Computed properties of Ag2GeTe2O (Cmc21)

This crystal was modelled from Ag2GeS3 (Cmc21) by replacing 66.7% of the S by Te in an ordered pattern, then replacing S by O.

How was it computed?
The geometry is from r2SCAN (our DFT code, 500 eV cutoff) under symmetry constraints. Single-point runs followed with G0W0@r2SCAN (VASP). Values from PBEsol (our DFT code) follow a separate relaxation.

Computing times, on virtual CPUs of a shared AMD EPYC server
Method | k-points | One run
r2SCAN (our DFT code) | 4×4×4 | 3.5 min on 1 CPU
PBEsol (our DFT code) | 4×4×4 | 95 s on 1 CPU
r2SCAN+rVV10 (our DFT code) | 4×4×4 | 89 s on 2 CPUs
HSEsol (our DFT code) | 3×3×3 | 3.3 min on 2 CPUs
HSE06 (our DFT code) | 3×3×3 | 3 min on 2 CPUs
G0W0@r2SCAN (VASP) | 2×2×3 | not given
One run is the wall time to compute the 12-atom cell from scratch, at fixed geometry with those k-points, plus any analysis of its bands, orbitals and charges, which differs between methods. Semilocal runs correct the energies, forces and stresses of HSEsol (our DFT code) and HSE06 (our DFT code) for a coarse k-mesh, and a single run's time leaves them out.

An atom moved by 0.9 Å as the cell relaxed, so its bonds may not be those that it was built with. The cell's proportions changed by 70% as it relaxed. The G0W0@r2SCAN gap is rough, as its basis and k-mesh aren't fully converged. Spin-orbit coupling is left out of the properties listed below, though the crystal holds Te.

Where are the atoms?
The crystal is orthorhombic (Cmc21). Its primitive cell in extended XYZ format, in Å:
12
Lattice="7.7665 -4.1649 0 7.7665 4.1649 0 0 0 4.8695" pbc="T T T"
O 7.766 -0.635 4.291
O 7.766 0.635 1.857
Te 10.104 -1.998 2.054
Te 5.429 1.998 4.489
Te 5.429 -1.998 2.054
Te 10.104 1.998 4.489
Ge 7.766 -1.008 2.551
Ge 7.766 1.008 0.116
Ag 2.399 0.742 4.476
Ag 13.134 -0.742 2.041
Ag 13.134 0.742 4.476
Ag 2.399 -0.742 2.041

What does the calculation predict?
Band gap (eV): r2SCAN gives 0.22, G0W0@r2SCAN gives 0.66, PBEsol gives 0.00
Formation energy (eV/atom): r2SCAN gives −0.453, PBEsol gives −0.375
Volume per atom (Å³): r2SCAN gives 26.25, PBEsol gives 25.20
Bulk modulus (GPa): PBEsol gives 34

What is known of its stability?
At 0 K, r2SCAN finds no imaginary vibration at the zone centre.